Relaxed structures: NaLi2Sb

Films of NaLi2Sb with (110) faces were cut to different thicknesses. Each has the bulk's composition, and bare surfaces. The in-plane lattice was held at the bulk's, and all atoms relaxed.

The (110) surface of NaLi2Sb (Fm-3m), 7.2 Å film, relaxed in HSE06:
12
Lattice="4.8023 0 0 0 6.7915 0 0 0 17.7856" pbc="T T F"
Sb 2.401 0 6.485
Li 0 1.374 6.49
Na 2.401 3.396 6.513
Li 0 5.418 6.49
Na 0 0 8.893
Li 2.401 1.628 8.893
Sb 0 3.396 8.893
Li 2.401 5.163 8.893
Sb 2.401 0 11.301
Li 0 1.374 11.295
Na 2.401 3.396 11.272
Li 0 5.418 11.295

The (110) surface of NaLi2Sb (Fm-3m), 7.2 Å film, relaxed in PBEsol:
12
Lattice="4.7856 0 0 0 6.7679 0 0 0 17.7856" pbc="T T F"
Sb 2.393 0 6.502
Li 0 1.38 6.501
Na 2.393 3.384 6.483
Li 0 5.387 6.501
Na 0 0 8.893
Li 2.393 1.64 8.893
Sb 0 3.384 8.893
Li 2.393 5.128 8.893
Sb 2.393 0 11.284
Li 0 1.38 11.285
Na 2.393 3.384 11.302
Li 0 5.387 11.285

The (110) surface of NaLi2Sb (Fm-3m), 7.2 Å film, relaxed in r2SCAN:
12
Lattice="4.813 0 0 0 6.8067 0 0 0 17.7856" pbc="T T F"
Sb 2.407 0 6.489
Li 0 1.377 6.47
Na 2.407 3.403 6.528
Li 0 5.43 6.47
Na 0 0 8.893
Li 2.407 1.63 8.893
Sb 0 3.403 8.893
Li 2.407 5.177 8.893
Sb 2.407 0 11.296
Li 0 1.377 11.316
Na 2.407 3.403 11.258
Li 0 5.43 11.316

The (110) surface of NaLi2Sb (Fm-3m), 12.0 Å film, relaxed in HSE06:
20
Lattice="4.8023 0 0 0 6.7915 0 0 0 22.5713" pbc="T T F"
Na 2.401 3.396 6.357
Sb 2.401 0 6.522
Li 0 1.375 6.587
Li 0 5.416 6.587
Li 2.401 1.684 8.835
Sb 0 3.396 8.784
Li 2.401 5.108 8.835
Na 0 0 9.028
Sb 2.401 0 11.286
Li 0 1.726 11.286
Na 2.401 3.396 11.286
Li 0 5.065 11.286
Na 0 0 13.543
Li 2.401 1.684 13.737
Li 2.401 5.108 13.737
Sb 0 3.396 13.787
Sb 2.401 0 16.049
Li 0 1.375 15.984
Li 0 5.416 15.984
Na 2.401 3.396 16.214

The (110) surface of NaLi2Sb (Fm-3m), 12.0 Å film, relaxed in PBEsol:
20
Lattice="4.7856 0 0 0 6.7679 0 0 0 22.5713" pbc="T T F"
Na 2.393 3.384 6.344
Sb 2.393 0 6.544
Li 0 1.381 6.601
Li 0 5.387 6.601
Li 2.393 1.687 8.844
Sb 0 3.384 8.792
Li 2.393 5.081 8.844
Na 0 0 9.033
Sb 2.393 0 11.286
Li 0 1.721 11.286
Na 2.393 3.384 11.286
Li 0 5.047 11.286
Na 0 0 13.538
Li 2.393 1.687 13.727
Li 2.393 5.081 13.727
Sb 0 3.384 13.779
Sb 2.393 0 16.027
Li 0 1.381 15.97
Li 0 5.387 15.97
Na 2.393 3.384 16.227

The (110) surface of NaLi2Sb (Fm-3m), 12.0 Å film, relaxed in r2SCAN:
20
Lattice="4.813 0 0 0 6.8067 0 0 0 22.5713" pbc="T T F"
Na 2.407 3.403 6.368
Sb 2.407 0 6.521
Li 0 1.38 6.565
Li 0 5.427 6.565
Li 2.407 1.686 8.833
Sb 0 3.403 8.783
Li 2.407 5.12 8.833
Na 0 0 9.019
Sb 2.407 0 11.286
Li 0 1.729 11.286
Na 2.407 3.403 11.286
Li 0 5.078 11.286
Na 0 0 13.553
Li 2.407 1.686 13.738
Li 2.407 5.12 13.738
Sb 0 3.403 13.789
Li 0 1.38 16.006
Li 0 5.427 16.006
Sb 2.407 0 16.05
Na 2.407 3.403 16.203

The (110) surface of NaLi2Sb (Fm-3m), 16.7 Å film, relaxed in HSE06:
28
Lattice="4.8023 0 0 0 6.7915 0 0 0 27.3569" pbc="T T F"
Na 2.401 3.396 6.334
Sb 2.401 0 6.516
Li 0 1.378 6.582
Li 0 5.414 6.582
Li 2.401 1.685 8.812
Sb 0 3.396 8.762
Li 2.401 5.107 8.812
Na 0 0 9.027
Na 2.401 3.396 11.214
Sb 2.401 0 11.303
Li 0 1.705 11.305
Li 0 5.087 11.305
Na 0 0 13.678
Li 2.401 1.706 13.678
Sb 0 3.396 13.678
Li 2.401 5.085 13.678
Sb 2.401 0 16.054
Li 0 1.705 16.052
Na 2.401 3.396 16.143
Li 0 5.087 16.052
Na 0 0 18.33
Li 2.401 1.685 18.545
Li 2.401 5.107 18.545
Sb 0 3.396 18.595
Sb 2.401 0 20.841
Li 0 1.378 20.775
Li 0 5.414 20.775
Na 2.401 3.396 21.023

The (110) surface of NaLi2Sb (Fm-3m), 16.7 Å film, relaxed in PBEsol:
28
Lattice="4.7856 0 0 0 6.7679 0 0 0 27.3569" pbc="T T F"
Na 2.393 3.384 6.331
Sb 2.393 0 6.548
Li 0 1.383 6.604
Li 0 5.385 6.604
Li 2.393 1.688 8.832
Sb 0 3.384 8.781
Li 2.393 5.079 8.832
Na 0 0 9.039
Na 2.393 3.384 11.229
Sb 2.393 0 11.31
Li 0 1.699 11.311
Li 0 5.069 11.311
Na 0 0 13.678
Li 2.393 1.699 13.678
Sb 0 3.384 13.678
Li 2.393 5.069 13.678
Sb 2.393 0 16.047
Li 0 1.699 16.046
Li 0 5.069 16.046
Na 2.393 3.384 16.128
Na 0 0 18.318
Li 2.393 1.688 18.525
Li 2.393 5.079 18.525
Sb 0 3.384 18.576
Sb 2.393 0 20.809
Li 0 1.383 20.753
Li 0 5.385 20.753
Na 2.393 3.384 21.026

The (110) surface of NaLi2Sb (Fm-3m), 16.7 Å film, relaxed in r2SCAN:
28
Lattice="4.813 0 0 0 6.8067 0 0 0 27.3569" pbc="T T F"
Na 2.407 3.403 6.338
Sb 2.407 0 6.51
Li 0 1.382 6.556
Li 0 5.424 6.556
Li 2.407 1.687 8.805
Sb 0 3.403 8.755
Li 2.407 5.119 8.805
Na 0 0 9.014
Na 2.407 3.403 11.211
Sb 2.407 0 11.298
Li 0 1.709 11.3
Li 0 5.098 11.3
Na 0 0 13.678
Li 2.407 1.709 13.678
Sb 0 3.403 13.678
Li 2.407 5.098 13.678
Sb 2.407 0 16.059
Li 0 1.709 16.057
Na 2.407 3.403 16.146
Li 0 5.098 16.057
Na 0 0 18.343
Li 2.407 1.687 18.551
Sb 0 3.403 18.602
Li 2.407 5.119 18.551
Sb 2.407 0 20.847
Li 0 1.382 20.801
Li 0 5.424 20.801
Na 2.407 3.403 21.019

The (110) surface of NaLi2Sb (Fm-3m), 21.5 Å film, relaxed in HSE06:
36
Lattice="4.8023 0 0 0 6.7915 0 0 0 32.1426" pbc="T T F"
Na 2.401 3.396 6.32
Sb 2.401 0 6.508
Li 0 1.378 6.574
Li 0 5.413 6.574
Sb 0 3.396 8.749
Li 2.401 1.687 8.801
Li 2.401 5.104 8.801
Na 0 0 9.019
Na 2.401 3.396 11.203
Sb 2.401 0 11.298
Li 0 1.706 11.298
Li 0 5.085 11.298
Na 0 0 13.68
Li 2.401 1.702 13.661
Sb 0 3.396 13.662
Li 2.401 5.089 13.661
Sb 2.401 0 16.071
Li 0 1.691 16.071
Na 2.401 3.396 16.071
Li 0 5.101 16.071
Na 0 0 18.462
Li 2.401 1.702 18.481
Sb 0 3.396 18.481
Li 2.401 5.089 18.481
Sb 2.401 0 20.845
Li 0 1.706 20.845
Li 0 5.085 20.845
Na 2.401 3.396 20.94
Na 0 0 23.123
Li 2.401 1.687 23.342
Li 2.401 5.104 23.342
Sb 0 3.396 23.394
Sb 2.401 0 25.635
Li 0 1.378 25.569
Li 0 5.413 25.569
Na 2.401 3.396 25.823

The (110) surface of NaLi2Sb (Fm-3m), 21.5 Å film, relaxed in PBEsol:
36
Lattice="4.7856 0 0 0 6.7679 0 0 0 32.1426" pbc="T T F"
Na 2.393 3.384 6.328
Sb 2.393 0 6.551
Li 0 1.384 6.604
Li 0 5.384 6.604
Li 2.393 1.691 8.831
Sb 0 3.384 8.779
Li 2.393 5.077 8.831
Na 0 0 9.041
Na 2.393 3.384 11.228
Sb 2.393 0 11.313
Li 0 1.701 11.313
Li 0 5.067 11.313
Na 0 0 13.687
Li 2.393 1.696 13.672
Sb 0 3.384 13.672
Li 2.393 5.072 13.672
Sb 2.393 0 16.071
Li 0 1.684 16.071
Na 2.393 3.384 16.071
Li 0 5.084 16.071
Na 0 0 18.456
Li 2.393 1.696 18.471
Sb 0 3.384 18.471
Li 2.393 5.072 18.471
Sb 2.393 0 20.829
Li 0 1.701 20.83
Li 0 5.067 20.83
Na 2.393 3.384 20.915
Na 0 0 23.102
Li 2.393 1.691 23.311
Li 2.393 5.077 23.311
Sb 0 3.384 23.364
Li 0 1.384 25.538
Li 0 5.384 25.538
Sb 2.393 0 25.592
Na 2.393 3.384 25.815

The (110) surface of NaLi2Sb (Fm-3m), 21.5 Å film, relaxed in r2SCAN:
36
Lattice="4.813 0 0 0 6.8067 0 0 0 32.1426" pbc="T T F"
Na 2.407 3.403 6.325
Sb 2.407 0 6.5
Li 0 1.382 6.545
Li 0 5.424 6.545
Sb 0 3.403 8.741
Li 2.407 1.689 8.793
Li 2.407 5.118 8.793
Na 0 0 9.004
Na 2.407 3.403 11.197
Sb 2.407 0 11.289
Li 0 1.711 11.289
Li 0 5.096 11.289
Na 0 0 13.676
Li 2.407 1.704 13.658
Sb 0 3.403 13.658
Li 2.407 5.102 13.658
Sb 2.407 0 16.071
Li 0 1.696 16.071
Na 2.407 3.403 16.071
Li 0 5.111 16.071
Na 0 0 18.467
Li 2.407 1.704 18.485
Sb 0 3.403 18.485
Li 2.407 5.102 18.485
Sb 2.407 0 20.853
Li 0 1.711 20.853
Na 2.407 3.403 20.945
Li 0 5.096 20.853
Na 0 0 23.139
Li 2.407 1.689 23.35
Li 2.407 5.118 23.35
Sb 0 3.403 23.401
Sb 2.407 0 25.643
Li 0 1.382 25.598
Li 0 5.424 25.598
Na 2.407 3.403 25.818
